Relaxed structures: ZnS

Biaxial strain was applied to ZnS in the (10-10) plane. Positive strain is tensile. The atoms and the rest of the lattice relaxed, so that the only stress is the imposed one.

ZnS (P63mc), relaxed in SCAN (GPAW):
{"group": "P6_3mc", "cell": {"a": 3.789, "c": 6.221}, "sites": [["S", "2b", "1/3", "2/3", 0.6254], ["Zn", "2b", "1/3", "2/3", 0.9996]]}

ZnS (P63mc), -0.75% biaxial strain in the (10-10) plane, relaxed in PBEsol (VASP):
{"group": "Cmc2_1", "cell": {"a": 3.755, "b": 6.595, "c": 6.164}, "sites": [["S", "4a", 0, 0.3351, 0.3752], ["Zn", "4a", 0, 0.3334, 0.9998]]}

ZnS (P63mc), -0.75% biaxial strain in the (10-10) plane, relaxed in PBEsol+D3 (GPAW):
{"group": "Cmc2_1", "cell": {"a": 3.722, "b": 6.54, "c": 6.103}, "sites": [["S", "4a", 0, 0.3354, 0.3754], ["Zn", "4a", 0, 0.3334, 0.9996]]}

ZnS (P63mc), -0.75% biaxial strain in the (10-10) plane, relaxed in SCAN (GPAW):
{"group": "Cmc2_1", "cell": {"a": 3.759, "b": 6.602, "c": 6.178}, "sites": [["S", "4a", 0, 0.3348, 0.375], ["Zn", "4a", 0, 0.3337, 0]]}

ZnS (P63mc), +0.75% biaxial strain in the (10-10) plane, relaxed in PBEsol (VASP):
{"group": "Cmc2_1", "cell": {"a": 3.812, "b": 6.513, "c": 6.258}, "sites": [["S", "4a", 0, 0.3315, 0.374], ["Zn", "4a", 0, 0.3333, 0.001]]}

ZnS (P63mc), +0.75% biaxial strain in the (10-10) plane, relaxed in PBEsol+D3 (GPAW):
{"group": "Cmc2_1", "cell": {"a": 3.778, "b": 6.453, "c": 6.195}, "sites": [["S", "4a", 0, 0.3313, 0.374], ["Zn", "4a", 0, 0.3333, 0.001]]}

ZnS (P63mc), +0.75% biaxial strain in the (10-10) plane, relaxed in SCAN (GPAW):
{"group": "Cmc2_1", "cell": {"a": 3.816, "b": 6.524, "c": 6.272}, "sites": [["S", "4a", 0, 0.3319, 0.1261], ["Zn", "4a", 0, 0.3331, 0.4989]]}

ZnS (P63mc), +1.5% biaxial strain in the (10-10) plane, relaxed in PBEsol (VASP):
{"group": "Cmc2_1", "cell": {"a": 3.84, "b": 6.473, "c": 6.304}, "sites": [["S", "4a", 0, 0.3297, 0.1266], ["Zn", "4a", 0, 0.3333, 0.4984]]}

ZnS (P63mc), +1.5% biaxial strain in the (10-10) plane, relaxed in PBEsol+D3 (GPAW):
{"group": "Cmc2_1", "cell": {"a": 3.806, "b": 6.411, "c": 6.241}, "sites": [["S", "4a", 0, 0.3294, 0.1266], ["Zn", "4a", 0, 0.3333, 0.4984]]}

ZnS (P63mc), +1.5% biaxial strain in the (10-10) plane, relaxed in SCAN (GPAW):
{"group": "Cmc2_1", "cell": {"a": 3.844, "b": 6.486, "c": 6.318}, "sites": [["S", "4a", 0, 0.3304, 0.1266], ["Zn", "4a", 0, 0.3328, 0.4984]]}

ZnS (P63mc), +1.5% biaxial strain in the (10-10) plane, other dimensions held, relaxed in PBEsol (VASP):
{"group": "Cmc2_1", "cell": {"a": 3.84, "b": 6.553, "c": 6.304}, "sites": [["S", "4a", 0, 0.3316, 0.126], ["Zn", "4a", 0, 0.3332, 0.499]]}

ZnS (P63mc), +1.5% biaxial strain in the (10-10) plane, other dimensions held, relaxed in PBEsol+D3 (GPAW):
{"group": "Cmc2_1", "cell": {"a": 3.806, "b": 6.496, "c": 6.241}, "sites": [["S", "4a", 0, 0.3313, 0.1259], ["Zn", "4a", 0, 0.3333, 0.4991]]}

ZnS (P63mc), +1.5% biaxial strain in the (10-10) plane, other dimensions held, relaxed in SCAN (GPAW):
{"group": "Cmc2_1", "cell": {"a": 3.844, "b": 6.56, "c": 6.318}, "sites": [["S", "4a", 0, 0.3319, 0.126], ["Zn", "4a", 0, 0.3329, 0.499]]}
